Relaxed structures: InGa3Se4

In InGa3Se4, one Se atom in 16 (site 3 of 4) was replaced by S, Cl or Bi. All runs used one cell of 32 atoms, in which the atoms and the lattice relaxed.

S substituting for Se (site 3 of 4) in InGa3Se4 (P3m1), 1 in 16, relaxed in PBE+D3(BJ) (GPAW):
{"group": "P3m1", "cell": {"a": 7.652, "c": 16.068}, "sites": [["Ga", "1b", "1/3", "2/3", 0.9124], ["Ga", "1c", "2/3", "1/3", 0.4262], ["Ga", "1c", "2/3", "1/3", 0.5786], ["Ga", "3d", 0.164, 0.328, 0.579], ["Ga", "3d", 0.1659, 0.3319, 0.4263], ["Ga", "3d", 0.3332, 0.1666, 0.9134], ["In", "1b", "1/3", "2/3", 0.0751], ["In", "3d", 0.3333, 0.1667, 0.0759], ["S", "1a", 0, 0, 0.6424], ["Se", "1a", 0, 0, 0.3531], ["Se", "1c", "2/3", "1/3", 0.1628], ["Se", "1c", "2/3", "1/3", 0.841], ["Se", "3d", 0.0005, 0.5003, 0.3545], ["Se", "3d", 0.1662, 0.3324, 0.8404], ["Se", "3d", 0.167, 0.334, 0.1625], ["Se", "3d", 0.5001, 0.0001, 0.6508]]}

Cl substituting for Se (site 3 of 4) in InGa3Se4 (P3m1), 1 in 16, spin-polarized, relaxed in PBE+D3(BJ) (GPAW):
{"group": "P3m1", "cell": {"a": 7.704, "c": 16.028}, "sites": [["Cl", "1a", 0, 0, 0.6311], ["Ga", "1b", "1/3", "2/3", 0.9128], ["Ga", "1c", "2/3", "1/3", 0.4263], ["Ga", "1c", "2/3", "1/3", 0.5801], ["Ga", "3d", 0.1706, 0.3411, 0.4241], ["Ga", "3d", 0.1843, 0.3686, 0.5758], ["Ga", "3d", 0.3324, 0.1662, 0.914], ["In", "1b", "1/3", "2/3", 0.0764], ["In", "3d", 0.3325, 0.1662, 0.077], ["Se", "1a", 0, 0, 0.3588], ["Se", "1c", "2/3", "1/3", 0.1626], ["Se", "1c", "2/3", "1/3", 0.8427], ["Se", "3d", 0.166, 0.3321, 0.8414], ["Se", "3d", 0.167, 0.3339, 0.1634], ["Se", "3d", 0.5009, 0.0019, 0.6551], ["Se", "3d", 0.5017, 0.0034, 0.3523]]}

Bi substituting for Se (site 3 of 4) in InGa3Se4 (P3m1), 1 in 16, spin-polarized, relaxed in PBE+D3(BJ) (GPAW):
{"group": "P3m1", "cell": {"a": 7.754, "c": 15.946}, "sites": [["Bi", "1a", 0, 0, 0.6743], ["Ga", "1b", "1/3", "2/3", 0.9167], ["Ga", "1c", "2/3", "1/3", 0.4216], ["Ga", "1c", "2/3", "1/3", 0.5759], ["Ga", "3d", 0.1628, 0.3255, 0.5767], ["Ga", "3d", 0.1668, 0.3336, 0.4223], ["Ga", "3d", 0.3351, 0.1675, 0.9139], ["In", "1b", "1/3", "2/3", 0.0803], ["In", "3d", 0.334, 0.167, 0.078], ["Se", "1a", 0, 0, 0.3506], ["Se", "1c", "2/3", "1/3", 0.164], ["Se", "1c", "2/3", "1/3", 0.8407], ["Se", "3d", 0.0021, 0.5011, 0.6432], ["Se", "3d", 0.1658, 0.3316, 0.164], ["Se", "3d", 0.1677, 0.3354, 0.8436], ["Se", "3d", 0.5002, 0.0003, 0.3503]]}
